Relaxed structures: C14H20CuF12N2O2

In C14H20CuF12N2O2, every Cu atom was replaced by Ag or Au. Each began in the structure of C14H20CuF12N2O2, and the atoms and the lattice relaxed within its symmetry.

C14H20CuF12N2O2 (P2/c), spin-polarized, relaxed in r2SCAN+D4 (our DFT code):
{"group": "P2/c", "cell": {"a": 11.838, "b": 6.827, "c": 14.018, "beta": 120.07}, "sites": [["C", "4g", 0.1, 0.0305, 0.6497], ["C", "4g", 0.2047, 0.3637, 0.4446], ["C", "4g", 0.2293, 0.4133, 0.9443], ["C", "4g", 0.2738, 0.1918, 0.8175], ["C", "4g", 0.3058, 0.3832, 0.8818], ["C", "4g", 0.3167, 0.3428, 0.0649], ["C", "4g", 0.3796, 0.1424, 0.7899], ["Cu", "2e", 0, 0.2807, 0.75], ["F", "4g", 0.12, 0.3045, 0.3412], ["F", "4g", 0.1517, 0.3152, 0.5066], ["F", "4g", 0.2573, 0.3586, 0.1251], ["F", "4g", 0.3134, 0.2538, 0.4799], ["F", "4g", 0.3471, 0.1528, 0.0661], ["F", "4g", 0.4305, 0.4416, 0.12], ["H", "4g", 0.0001, 0.0519, 0.5839], ["H", "4g", 0.1039, 0.0916, 0.2011], ["H", "4g", 0.1459, 0.3204, 0.6698], ["H", "4g", 0.1612, 0.003, 0.1142], ["H", "4g", 0.2653, 0.0737, 0.8661], ["H", "4g", 0.2851, 0.4957, 0.3243], ["H", "4g", 0.362, 0.0024, 0.7477], ["H", "4g", 0.3858, 0.2557, 0.7377], ["H", "4g", 0.4103, 0.3897, 0.9399], ["H", "4g", 0.4741, 0.1338, 0.8652], ["N", "4g", 0.143, 0.2102, 0.7175], ["O", "4g", 0.114, 0.3166, 0.9034]]}

C14H20AgF12N2O2 (P2/c), relaxed in r2SCAN+D3(BJ) (our DFT code):
{"group": "P2/c", "cell": {"a": 12.313, "b": 6.579, "c": 14.013, "beta": 120.45}, "sites": [["Ag", "2e", 0, 0.2608, 0.75], ["C", "4g", 0.1216, 0.0183, 0.6526], ["C", "4g", 0.1866, 0.3764, 0.4511], ["C", "4g", 0.2305, 0.4006, 0.9566], ["C", "4g", 0.2798, 0.1892, 0.827], ["C", "4g", 0.3016, 0.3882, 0.8903], ["C", "4g", 0.3271, 0.3474, 0.0791], ["C", "4g", 0.3891, 0.1422, 0.8087], ["F", "4g", 0.1077, 0.3223, 0.3449], ["F", "4g", 0.1222, 0.3501, 0.504], ["F", "4g", 0.2785, 0.3675, 0.1459], ["F", "4g", 0.2817, 0.2403, 0.493], ["F", "4g", 0.3642, 0.1535, 0.0863], ["F", "4g", 0.4324, 0.4624, 0.1238], ["H", "4g", 0.0243, 0.0353, 0.5865], ["H", "4g", 0.1286, 0.1116, 0.2036], ["H", "4g", 0.1618, 0.3214, 0.6764], ["H", "4g", 0.1804, 0.0087, 0.1163], ["H", "4g", 0.2688, 0.0659, 0.8736], ["H", "4g", 0.2726, 0.4856, 0.3317], ["H", "4g", 0.3768, 0.004, 0.2681], ["H", "4g", 0.3983, 0.2592, 0.758], ["H", "4g", 0.4022, 0.4087, 0.9467], ["H", "4g", 0.477, 0.1367, 0.8878], ["N", "4g", 0.1585, 0.2028, 0.7214], ["O", "4g", 0.131, 0.2736, 0.9234]]}

C14H20AgF12N2O2 (P2/c), relaxed in rVV10 (our DFT code):
{"group": "P2/c", "cell": {"a": 12.29, "b": 6.551, "c": 13.916, "beta": 119.89}, "sites": [["Ag", "2e", 0, 0.2552, 0.75], ["C", "4g", 0.125, 0.0087, 0.6513], ["C", "4g", 0.1848, 0.3739, 0.4505], ["C", "4g", 0.2317, 0.4011, 0.9577], ["C", "4g", 0.2825, 0.1849, 0.8271], ["C", "4g", 0.3032, 0.3874, 0.8898], ["C", "4g", 0.3294, 0.3526, 0.0818], ["C", "4g", 0.3929, 0.1362, 0.8087], ["F", "4g", 0.11, 0.3173, 0.342], ["F", "4g", 0.1133, 0.3508, 0.4996], ["F", "4g", 0.2796, 0.2326, 0.497], ["F", "4g", 0.2812, 0.3799, 0.1511], ["F", "4g", 0.3669, 0.1545, 0.0918], ["F", "4g", 0.4363, 0.469, 0.1247], ["H", "4g", 0.0272, 0.0241, 0.5854], ["H", "4g", 0.1332, 0.1228, 0.2032], ["H", "4g", 0.1637, 0.3162, 0.6743], ["H", "4g", 0.1837, 0.0166, 0.1134], ["H", "4g", 0.2714, 0.0613, 0.8749], ["H", "4g", 0.2736, 0.486, 0.3301], ["H", "4g", 0.3811, 0.0126, 0.2688], ["H", "4g", 0.4028, 0.2526, 0.7568], ["H", "4g", 0.404, 0.4095, 0.9459], ["H", "4g", 0.4806, 0.132, 0.8885], ["N", "4g", 0.1609, 0.1962, 0.7204], ["O", "4g", 0.1332, 0.2692, 0.9265]]}

C14H20AgF12N2O2 (P2/c), relaxed in r2SCAN+D4 (our DFT code):
{"group": "P2/c", "cell": {"a": 12.278, "b": 6.59, "c": 14.044, "beta": 119.79}, "sites": [["Ag", "2e", 0, 0.2606, 0.75], ["C", "4g", 0.1215, 0.0226, 0.6505], ["C", "4g", 0.1848, 0.379, 0.4493], ["C", "4g", 0.2297, 0.3992, 0.9535], ["C", "4g", 0.2795, 0.1933, 0.8224], ["C", "4g", 0.3007, 0.3901, 0.8866], ["C", "4g", 0.3259, 0.3449, 0.0744], ["C", "4g", 0.3876, 0.152, 0.8009], ["F", "4g", 0.107, 0.3235, 0.3443], ["F", "4g", 0.1192, 0.3567, 0.5018], ["F", "4g", 0.277, 0.3616, 0.1413], ["F", "4g", 0.2787, 0.242, 0.4916], ["F", "4g", 0.3639, 0.1522, 0.0803], ["F", "4g", 0.4303, 0.461, 0.1189], ["H", "4g", 0.0244, 0.0392, 0.5859], ["H", "4g", 0.129, 0.1078, 0.2011], ["H", "4g", 0.16, 0.3255, 0.6741], ["H", "4g", 0.1799, 0.0029, 0.1133], ["H", "4g", 0.2703, 0.0678, 0.8687], ["H", "4g", 0.2718, 0.4825, 0.3293], ["H", "4g", 0.3757, 0.008, 0.7589], ["H", "4g", 0.3951, 0.2722, 0.751], ["H", "4g", 0.4009, 0.4105, 0.9419], ["H", "4g", 0.4759, 0.1458, 0.8782], ["N", "4g", 0.1578, 0.2063, 0.7191], ["O", "4g", 0.1313, 0.2709, 0.9211]]}

C14H20AgF12N2O2 (P2/c), relaxed in LDA+U (SIESTA):
{"group": "P2/c", "cell": {"a": 11.831, "b": 6.268, "c": 13.483, "beta": 119.19}, "sites": [["Ag", "2e", 0, 0.2538, 0.75], ["C", "4g", 0.1221, 0.0115, 0.647], ["C", "4g", 0.1746, 0.3686, 0.4514], ["C", "4g", 0.2284, 0.4022, 0.9592], ["C", "4g", 0.2827, 0.1876, 0.8258], ["C", "4g", 0.3044, 0.3956, 0.8915], ["C", "4g", 0.328, 0.3594, 0.0856], ["C", "4g", 0.3951, 0.1353, 0.805], ["F", "4g", 0.0957, 0.3573, 0.4974], ["F", "4g", 0.1024, 0.3092, 0.3411], ["F", "4g", 0.2682, 0.2183, 0.5028], ["F", "4g", 0.2761, 0.3866, 0.1554], ["F", "4g", 0.3703, 0.1563, 0.0979], ["F", "4g", 0.4342, 0.4863, 0.1271], ["H", "4g", 0.0187, 0.0319, 0.5783], ["H", "4g", 0.1286, 0.1306, 0.2005], ["H", "4g", 0.1635, 0.3321, 0.6706], ["H", "4g", 0.184, 0.0175, 0.1058], ["H", "4g", 0.2683, 0.0558, 0.8759], ["H", "4g", 0.275, 0.4656, 0.3307], ["H", "4g", 0.3824, 0.025, 0.2637], ["H", "4g", 0.4038, 0.2578, 0.748], ["H", "4g", 0.411, 0.4169, 0.9511], ["H", "4g", 0.4892, 0.1337, 0.8873], ["N", "4g", 0.1595, 0.2033, 0.7183], ["O", "4g", 0.1311, 0.2577, 0.9279]]}

C14H20AuF12N2O2 (P2/c), relaxed in r2SCAN+D3(BJ) (our DFT code):
{"group": "P2/c", "cell": {"a": 12.355, "b": 6.517, "c": 14.042, "beta": 120.45}, "sites": [["Au", "2e", 0, 0.2286, 0.75], ["C", "4g", 0.124, 0.0052, 0.6499], ["C", "4g", 0.1795, 0.3906, 0.4552], ["C", "4g", 0.2289, 0.3893, 0.9565], ["C", "4g", 0.2764, 0.1899, 0.8222], ["C", "4g", 0.2913, 0.3913, 0.8833], ["C", "4g", 0.3332, 0.3379, 0.0767], ["C", "4g", 0.3833, 0.1579, 0.7994], ["F", "4g", 0.099, 0.3296, 0.3511], ["F", "4g", 0.1156, 0.3811, 0.5093], ["F", "4g", 0.2711, 0.248, 0.5001], ["F", "4g", 0.2926, 0.3535, 0.1491], ["F", "4g", 0.3726, 0.1443, 0.0815], ["F", "4g", 0.4361, 0.4583, 0.1162], ["H", "4g", 0.0257, 0.0101, 0.5858], ["H", "4g", 0.1399, 0.1285, 0.2019], ["H", "4g", 0.1489, 0.3142, 0.672], ["H", "4g", 0.1817, 0.0058, 0.1118], ["H", "4g", 0.2509, 0.4849, 0.3228], ["H", "4g", 0.2726, 0.0625, 0.8709], ["H", "4g", 0.3758, 0.011, 0.7598], ["H", "4g", 0.3852, 0.2795, 0.7469], ["H", "4g", 0.3907, 0.4274, 0.9343], ["H", "4g", 0.4727, 0.1603, 0.8769], ["N", "4g", 0.1521, 0.1917, 0.7183], ["O", "4g", 0.1357, 0.2503, 0.9282]]}

C14H20AuF12N2O2 (P2/c), relaxed in rVV10 (our DFT code):
{"group": "P2/c", "cell": {"a": 12.406, "b": 6.478, "c": 13.924, "beta": 119.98}, "sites": [["Au", "2e", 0, 0.2172, 0.75], ["C", "4g", 0.1262, 0.0131, 0.1492], ["C", "4g", 0.1801, 0.3859, 0.4546], ["C", "4g", 0.2311, 0.391, 0.9573], ["C", "4g", 0.2772, 0.1821, 0.8215], ["C", "4g", 0.2906, 0.3896, 0.8801], ["C", "4g", 0.338, 0.3453, 0.0787], ["C", "4g", 0.3842, 0.1461, 0.7985], ["F", "4g", 0.1001, 0.3245, 0.3482], ["F", "4g", 0.1137, 0.3764, 0.5088], ["F", "4g", 0.2712, 0.2379, 0.5004], ["F", "4g", 0.3003, 0.368, 0.1553], ["F", "4g", 0.3783, 0.1472, 0.0862], ["F", "4g", 0.4411, 0.4685, 0.1142], ["H", "4g", 0.0281, 0.0115, 0.0849], ["H", "4g", 0.1435, 0.147, 0.2031], ["H", "4g", 0.1484, 0.3012, 0.6681], ["H", "4g", 0.1834, 0.0238, 0.1097], ["H", "4g", 0.2472, 0.4889, 0.3171], ["H", "4g", 0.274, 0.0562, 0.8729], ["H", "4g", 0.3773, 0.0051, 0.2607], ["H", "4g", 0.3866, 0.2655, 0.7436], ["H", "4g", 0.3893, 0.4308, 0.9287], ["H", "4g", 0.473, 0.1513, 0.8767], ["N", "4g", 0.1526, 0.1787, 0.7167], ["O", "4g", 0.1393, 0.2481, 0.9329]]}

C14H20AuF12N2O2 (P2/c), relaxed in r2SCAN+D4 (our DFT code):
{"group": "P2/c", "cell": {"a": 12.358, "b": 6.546, "c": 14.075, "beta": 120.34}, "sites": [["Au", "2e", 0, 0.2305, 0.75], ["C", "4g", 0.1243, 0.0077, 0.6502], ["C", "4g", 0.1795, 0.3909, 0.4547], ["C", "4g", 0.2285, 0.3897, 0.9558], ["C", "4g", 0.2763, 0.1912, 0.8219], ["C", "4g", 0.2912, 0.3915, 0.8831], ["C", "4g", 0.3322, 0.3376, 0.0756], ["C", "4g", 0.3834, 0.1593, 0.7994], ["F", "4g", 0.0987, 0.3305, 0.3511], ["F", "4g", 0.1164, 0.3806, 0.5093], ["F", "4g", 0.2712, 0.2491, 0.4988], ["F", "4g", 0.291, 0.3523, 0.1476], ["F", "4g", 0.3715, 0.1449, 0.0801], ["F", "4g", 0.435, 0.4574, 0.1155], ["H", "4g", 0.0263, 0.0132, 0.586], ["H", "4g", 0.1396, 0.1254, 0.2018], ["H", "4g", 0.1495, 0.3152, 0.6723], ["H", "4g", 0.1824, 0.0037, 0.1125], ["H", "4g", 0.2512, 0.485, 0.3228], ["H", "4g", 0.2723, 0.0642, 0.8703], ["H", "4g", 0.376, 0.0131, 0.7598], ["H", "4g", 0.3857, 0.2805, 0.7472], ["H", "4g", 0.3905, 0.4273, 0.934], ["H", "4g", 0.4726, 0.1615, 0.8767], ["N", "4g", 0.1524, 0.1933, 0.7183], ["O", "4g", 0.1349, 0.2519, 0.9274]]}

C14H20AuF12N2O2 (P2/c), relaxed in LDA+U (SIESTA):
{"group": "P2/c", "cell": {"a": 11.84, "b": 6.234, "c": 13.471, "beta": 119.15}, "sites": [["Au", "2e", 0, 0.2367, 0.75], ["C", "4g", 0.1245, 0.0026, 0.6472], ["C", "4g", 0.1727, 0.3706, 0.4541], ["C", "4g", 0.2283, 0.4002, 0.9614], ["C", "4g", 0.2806, 0.1852, 0.8262], ["C", "4g", 0.2999, 0.3963, 0.8898], ["C", "4g", 0.3316, 0.3611, 0.0872], ["C", "4g", 0.3926, 0.1339, 0.8049], ["F", "4g", 0.0944, 0.3634, 0.501], ["F", "4g", 0.1, 0.3078, 0.3446], ["F", "4g", 0.2658, 0.219, 0.5066], ["F", "4g", 0.2834, 0.3909, 0.1597], ["F", "4g", 0.3744, 0.1571, 0.1001], ["F", "4g", 0.4374, 0.4891, 0.1254], ["H", "4g", 0.0214, 0.0182, 0.5778], ["H", "4g", 0.1328, 0.1413, 0.2006], ["H", "4g", 0.1588, 0.3263, 0.6703], ["H", "4g", 0.1884, 0.0188, 0.1074], ["H", "4g", 0.2648, 0.4669, 0.3272], ["H", "4g", 0.2676, 0.0536, 0.8776], ["H", "4g", 0.3816, 0.0289, 0.2656], ["H", "4g", 0.3999, 0.2554, 0.7464], ["H", "4g", 0.4063, 0.4251, 0.9464], ["H", "4g", 0.4867, 0.1363, 0.887], ["N", "4g", 0.1562, 0.1961, 0.7185], ["O", "4g", 0.1342, 0.2501, 0.9344]]}
